Relaxed structures: Sr3Sc2Cu2O5S2

In Sr3Sc2Cu2O5S2, one S atom in 4 was replaced by As or Se. All runs used one cell of 28 atoms, in which the atoms and the lattice relaxed.

Sr3Sc2Cu2O5S2 (I4/mmm), relaxed in PBEsol (Quantum ESPRESSO):
{"group": "I4/mmm", "cell": {"a": 4.041, "c": 25.556}, "sites": [["Cu", "4d", 0, 0.5, 0.25], ["O", "2a", 0, 0, 0], ["O", "8g", 0, 0.5, 0.0874], ["S", "4e", 0, 0, 0.1992], ["Sc", "4e", 0, 0, 0.0771], ["Sr", "2b", 0, 0, 0.5], ["Sr", "4e", 0, 0, 0.3545]]}

As substituting for S in Sr3Sc2Cu2O5S2 (I4/mmm), 1 in 4, spin-polarized, relaxed in PBEsol (Quantum ESPRESSO):
28
Lattice="-4.045 4.045 0 -4.0449 -4.0449 0 2.0225 2.0225 12.9628" pbc="T T T"
O -4.045 0 0.005
O 0 0 0.025
Sr -2.023 2.023 0.006
Sc -4.045 0 1.977
Sc 0 0 1.996
O -4.045 -2.022 2.251
O -6.067 0 2.251
O -2.023 0 2.251
O -4.045 2.022 2.251
Sr -2.022 -2.022 3.727
Sr -2.023 2.023 3.737
S -4.045 0 5.109
S 0 0 5.106
Cu -2.022 0.021 6.463
Cu -4.024 2.023 6.463
Cu -0.021 2.022 6.463
Cu -2.023 4.024 6.463
S -2.022 -2.022 7.69
As -2.023 2.023 7.834
Sr -4.045 0 9.25
Sr 0 0 9.248
O -2.022 -0.008 10.745
O -4.053 2.023 10.745
O 0.008 2.022 10.745
O -2.023 4.053 10.745
Sc -2.022 -2.022 11.028
Sc -2.023 2.023 10.981
Sr 0 0 12.961

Se substituting for S in Sr3Sc2Cu2O5S2 (I4/mmm), 1 in 4, relaxed in PBEsol (Quantum ESPRESSO):
28
Lattice="-4.0535 4.0535 0 -4.0536 -4.0536 0 2.0268 2.0268 12.869" pbc="T T T"
O -4.054 0 0.014
O 0 0 0.013
Sr -2.027 2.027 0.051
Sc -4.054 0 1.985
Sc 0 0 1.984
O -4.06 -2.027 2.241
O -6.08 -0.006 2.241
O -2.027 0.006 2.241
O -4.048 2.027 2.241
Sr -2.027 -2.027 3.69
Sr -2.027 2.027 3.759
S -4.054 0 5.101
S 0 0 5.104
Cu -3.927 -2.025 6.382
Cu -2.029 -0.126 6.382
Cu -6.079 0.126 6.382
Cu -4.18 2.025 6.382
Se -2.027 2.027 7.715
S -2.027 -2.027 7.803
Sr -4.054 0 9.168
Sr 0 0 9.152
O -2.022 0 10.651
O -4.054 2.032 10.651
O 0 2.022 10.651
O -2.032 4.054 10.651
Sc -2.027 -2.027 10.912
Sc -2.027 2.027 10.912
Sr 0 0 12.842
